Relaxed structures: VRh

In VRh, a fraction x of the V atoms was replaced by Ta. Every composition used one cell of 8 atoms with 4 of these sites, and the atoms and the lattice relaxed.

VRh (P4/mmm), relaxed in AM05 (SIESTA):
{"group": "P4/mmm", "cell": {"a": 2.706, "c": 3.611}, "sites": [["Rh", "1d", 0.5, 0.5, 0.5], ["V", "1a", 0, 0, 0]]}

TaV3Rh4 (I4/mmm), relaxed in PBEsol (our DFT code):
{"group": "I4/mmm", "cell": {"a": 5.477, "c": 7.352}, "sites": [["Rh", "8f", 0.25, 0.25, 0.25], ["Ta", "2a", 0, 0, 0], ["V", "2b", 0, 0, 0.5], ["V", "4c", 0, 0.5, 0]]}

TaV3Rh4 (I4/mmm), relaxed in HSE06 (our DFT code):
{"group": "I4/mmm", "cell": {"a": 5.483, "c": 7.36}, "sites": [["Rh", "8f", 0.25, 0.25, 0.25], ["Ta", "2a", 0, 0, 0], ["V", "2b", 0, 0, 0.5], ["V", "4c", 0, 0.5, 0]]}

TaVRh2 (P4/mmm), relaxed in r2SCAN (our DFT code):
{"group": "P4/mmm", "cell": {"a": 3.941, "c": 3.742}, "sites": [["Rh", "2e", 0, 0.5, 0.5], ["Ta", "1c", 0.5, 0.5, 0], ["V", "1a", 0, 0, 0]]}

TaVRh2 (P4/mmm), relaxed in PBEsol (our DFT code):
{"group": "P4/mmm", "cell": {"a": 3.915, "c": 3.733}, "sites": [["Rh", "2e", 0, 0.5, 0.5], ["Ta", "1c", 0.5, 0.5, 0], ["V", "1a", 0, 0, 0]]}

TaVRh2 (P4/mmm), relaxed in MS-B86bl (VASP):
{"group": "P4/mmm", "cell": {"a": 3.937, "c": 3.748}, "sites": [["Rh", "2e", 0, 0.5, 0.5], ["Ta", "1c", 0.5, 0.5, 0], ["V", "1a", 0, 0, 0]]}

TaVRh2 (P4/mmm), relaxed in r2SCAN+SOC (our DFT code):
{"group": "P4/mmm", "cell": {"a": 3.941, "c": 3.742}, "sites": [["Rh", "2e", 0, 0.5, 0.5], ["Ta", "1c", 0.5, 0.5, 0], ["V", "1a", 0, 0, 0]]}

TaVRh2 (P4/mmm), relaxed in HSE06 (our DFT code):
{"group": "P4/mmm", "cell": {"a": 3.932, "c": 3.732}, "sites": [["Rh", "2e", 0, 0.5, 0.5], ["Ta", "1c", 0.5, 0.5, 0], ["V", "1a", 0, 0, 0]]}

TaVRh2 (P4/mmm), relaxed in AM05 (SIESTA):
{"group": "P4/mmm", "cell": {"a": 3.921, "c": 3.728}, "sites": [["Rh", "2e", 0, 0.5, 0.5], ["Ta", "1c", 0.5, 0.5, 0], ["V", "1a", 0, 0, 0]]}

Ta3VRh4 (I4/mmm), relaxed in PBEsol (our DFT code):
{"group": "I4/mmm", "cell": {"a": 5.614, "c": 7.549}, "sites": [["Rh", "8f", 0.25, 0.25, 0.25], ["Ta", "2a", 0, 0, 0], ["Ta", "4c", 0, 0.5, 0], ["V", "2b", 0, 0, 0.5]]}

Ta3VRh4 (I4/mmm), relaxed in HSE06 (our DFT code):
{"group": "I4/mmm", "cell": {"a": 5.645, "c": 7.534}, "sites": [["Rh", "8f", 0.25, 0.25, 0.25], ["Ta", "2a", 0, 0, 0], ["Ta", "4c", 0, 0.5, 0], ["V", "2b", 0, 0, 0.5]]}

TaRh (P4/mmm), relaxed in MS-B86bl (VASP):
{"group": "P4/mmm", "cell": {"a": 2.847, "c": 3.828}, "sites": [["Rh", "1d", 0.5, 0.5, 0.5], ["Ta", "1a", 0, 0, 0]]}

TaRh (P4/mmm), relaxed in AM05 (SIESTA):
{"group": "P4/mmm", "cell": {"a": 2.841, "c": 3.809}, "sites": [["Rh", "1d", 0.5, 0.5, 0.5], ["Ta", "1a", 0, 0, 0]]}
